Relaxed structures: Cd3Zn3S5Se

In Cd3Zn3S5Se, one S atom in 15 (site 3 of 5) was replaced by P, Br or Bi. All runs used one cell of 36 atoms, in which the atoms and the lattice relaxed.

Cd3Zn3S5Se (P3m1), relaxed in MS2 (GPAW):
{"group": "P3m1", "cell": {"a": 3.997, "c": 19.823}, "sites": [["Cd", "1a", 0, 0, 0.5095], ["Cd", "1b", "1/3", "2/3", 0.1557], ["Cd", "1c", "2/3", "1/3", 0.3327], ["S", "1a", 0, 0, 0.3823], ["S", "1b", "1/3", "2/3", 0.0279], ["S", "1b", "1/3", "2/3", 0.5586], ["S", "1c", "2/3", "1/3", 0.2054], ["S", "1c", "2/3", "1/3", 0.7106], ["Se", "1a", 0, 0, 0.8698], ["Zn", "1a", 0, 0, 0.9931], ["Zn", "1b", "1/3", "2/3", 0.6761], ["Zn", "1c", "2/3", "1/3", 0.8282]]}

P substituting for S (site 3 of 5) in Cd3Zn3S5Se (P3m1), 1 in 15, relaxed in PBEsol (VASP):
{"group": "P31m", "cell": {"a": 6.87, "c": 19.781}, "sites": [["Cd", "1a", 0, 0, 0.4911], ["Cd", "2b", "1/3", "2/3", 0.4909], ["Cd", "3c", 0, 0.3255, 0.668], ["Cd", "3c", 0, 0.6695, 0.8448], ["P", "1a", 0, 0, 0.6155], ["S", "2b", "1/3", "2/3", 0.6186], ["S", "3c", 0, 0.3327, 0.2891], ["S", "3c", 0, 0.3361, 0.795], ["S", "3c", 0, 0.6659, 0.4404], ["S", "3c", 0, 0.667, 0.9721], ["Se", "1a", 0, 0, 0.1299], ["Se", "2b", "1/3", "2/3", 0.1297], ["Zn", "1a", 0, 0, 0.0067], ["Zn", "2b", "1/3", "2/3", 0.0064], ["Zn", "3c", 0, 0.3334, 0.1721], ["Zn", "3c", 0, 0.6657, 0.3237]]}

Br substituting for S (site 3 of 5) in Cd3Zn3S5Se (P3m1), 1 in 15, relaxed in PBEsol (VASP):
{"group": "P31m", "cell": {"a": 6.91, "c": 19.978}, "sites": [["Br", "1a", 0, 0, 0.613], ["Cd", "1a", 0, 0, 0.4724], ["Cd", "2b", "1/3", "2/3", 0.489], ["Cd", "3c", 0, 0.3645, 0.6745], ["Cd", "3c", 0, 0.6634, 0.8487], ["S", "2b", "1/3", "2/3", 0.6157], ["S", "3c", 0, 0.3307, 0.7981], ["S", "3c", 0, 0.3318, 0.288], ["S", "3c", 0, 0.6589, 0.4376], ["S", "3c", 0, 0.6665, 0.9745], ["Se", "1a", 0, 0, 0.1302], ["Se", "2b", "1/3", "2/3", 0.1307], ["Zn", "1a", 0, 0, 0.0076], ["Zn", "2b", "1/3", "2/3", 0.008], ["Zn", "3c", 0, 0.3328, 0.1714], ["Zn", "3c", 0, 0.664, 0.3205]]}

Bi substituting for S (site 3 of 5) in Cd3Zn3S5Se (P3m1), 1 in 15, spin-polarized, relaxed in PBEsol (VASP):
{"group": "P31m", "cell": {"a": 6.898, "c": 20.047}, "sites": [["Bi", "1a", 0, 0, 0.6077], ["Cd", "1a", 0, 0, 0.469], ["Cd", "2b", "1/3", "2/3", 0.4911], ["Cd", "3c", 0, 0.3513, 0.6756], ["Cd", "3c", 0, 0.67, 0.849], ["S", "2b", "1/3", "2/3", 0.618], ["S", "3c", 0, 0.3298, 0.2867], ["S", "3c", 0, 0.3376, 0.8002], ["S", "3c", 0, 0.6537, 0.4358], ["S", "3c", 0, 0.6672, 0.9746], ["Se", "1a", 0, 0, 0.1297], ["Se", "2b", "1/3", "2/3", 0.13], ["Zn", "1a", 0, 0, 0.0085], ["Zn", "2b", "1/3", "2/3", 0.0083], ["Zn", "3c", 0, 0.3327, 0.1712], ["Zn", "3c", 0, 0.6609, 0.3204]]}

Bi substituting for S (site 3 of 5) in Cd3Zn3S5Se (P3m1), 1 in 15, spin-polarized, relaxed in MS2 (GPAW):
{"group": "P31m", "cell": {"a": 6.931, "c": 20.159}, "sites": [["Bi", "1a", 0, 0, 0.6078], ["Cd", "1a", 0, 0, 0.4704], ["Cd", "2b", "1/3", "2/3", 0.4912], ["Cd", "3c", 0, 0.3486, 0.6752], ["Cd", "3c", 0, 0.6702, 0.849], ["S", "2b", "1/3", "2/3", 0.6183], ["S", "3c", 0, 0.3299, 0.2864], ["S", "3c", 0, 0.3377, 0.8], ["S", "3c", 0, 0.6542, 0.4359], ["S", "3c", 0, 0.6672, 0.9745], ["Se", "1a", 0, 0, 0.1297], ["Se", "2b", "1/3", "2/3", 0.1301], ["Zn", "1a", 0, 0, 0.0089], ["Zn", "2b", "1/3", "2/3", 0.0088], ["Zn", "3c", 0, 0.3326, 0.1708], ["Zn", "3c", 0, 0.661, 0.3204]]}
